Cs2MgBrCl3 (Immm)

This crystal was modelled from Cs2MgCl4 (I4/mmm) by replacing 25% of the Cl by Br in an ordered pattern.

HSE06: hybrid DFT (our DFT code), gave the structure
r2SCAN: meta-GGA DFT (our DFT code), relaxed for itself
MACE-MPA-0+D3(BJ): machine-learned potential, relaxed for itself
MS2: meta-GGA DFT (GPAW), at the HSE06 geometry

Computing times, on virtual CPUs of a shared AMD EPYC server
Method | k-points | One run
HSE06 (our DFT code) | 5×5×5 | 51 s on 2 CPUs
r2SCAN (our DFT code) | 5×5×5 | 44 s on 1 CPU
MS2 (GPAW) | 5×5×5 | not given
revPBE0 (our DFT code) | 3×3×3 | 41 s on 1 CPU
HSE06+BSE (VASP) | 4×4×4 | not given
MACE-MPA-0+D3(BJ) | n/a | under 1 s on 1 CPU
One run is the wall time to compute the 7-atom cell from scratch, at fixed geometry with those k-points, plus any analysis of its bands, orbitals and charges, which differs between methods. Semilocal runs correct the energies, forces and stresses of revPBE0 (our DFT code) for a coarse k-mesh, and a single run's time leaves them out. The time of a method with +BSE in its name includes its semilocal bands and screening, but not the run whose gap it borrows.

The formation energy's elemental references include the Br2 molecule.

Orthorhombic, Immm (No. 71), with a = 5.137 Å, b = 5.396 Å, c = 17.034 Å
Mg 2a (0, 0, 0)
Br 2d (0, 1/2, 0)
Cl 2b (1/2, 0, 0), 4i (0, 0, 0.1463)
Cs 4i (0, 0, 0.3537)

Mg has 2 Br at 2.70 and 4 Cl at 2.49 to 2.57 Å.

Property | HSE06 | r2SCAN | MACE-MPA-0+D3(BJ) | MS2
Band gap (eV) | 5.62 | 5.14 | n/a | 5.10
Formation energy (eV/atom) | −2.032 | −2.199 | −2.132 | n/a
Volume per atom (Å³) | 33.73 | 33.25 | 33.04 | n/a
Bulk modulus (GPa) | 17 | 20 | 21 | n/a
Harmonic-mean electron mass (m_e) | n/a | 0.398 | n/a | n/a
Harmonic-mean hole mass (m_e) | n/a | 1.41 | n/a | n/a
Shear modulus (GPa) | 8 | 8 | 9 | n/a
Debye temperature from elasticity (K) | 162 | 161 | 167 | n/a

In HSE06 the gap is indirect. Excitons were added by the Bethe-Salpeter equation (HSE06+BSE, in VASP), on PBEsol bands moved rigidly to the gap of HSE06. In tests, such excitons' binding energies lay up to 35% above those of published calculations. The ions are held still. In a polar crystal their screening weakens the real binding, at times severalfold if it is well under 1 eV. The equation's k-mesh and limited bands can put its refractive index 5% off, or 10% near the absorption edge. HSE06's gap is often 1 to 3 eV too narrow in a wide-gap crystal, and about 1 eV in a thin film, which puts the excitons too low by as much, and an index up to 15% too high. In HSE06+BSE, the lowest direct exciton's binding energy is 0.89 eV, the lowest bright exciton's energy is 5.01 eV and the mean refractive index at 589 nm is 1.82. The binding energy counts from the smallest direct gap, and that exciton is bright.

At 0 K, PBEsol in our DFT code finds no imaginary vibration at the zone centre. Its HSE06 energy of mixing from Cs2MgCl4 and Cs2MgBr4 in the I4/mmm structure is +16 meV/atom.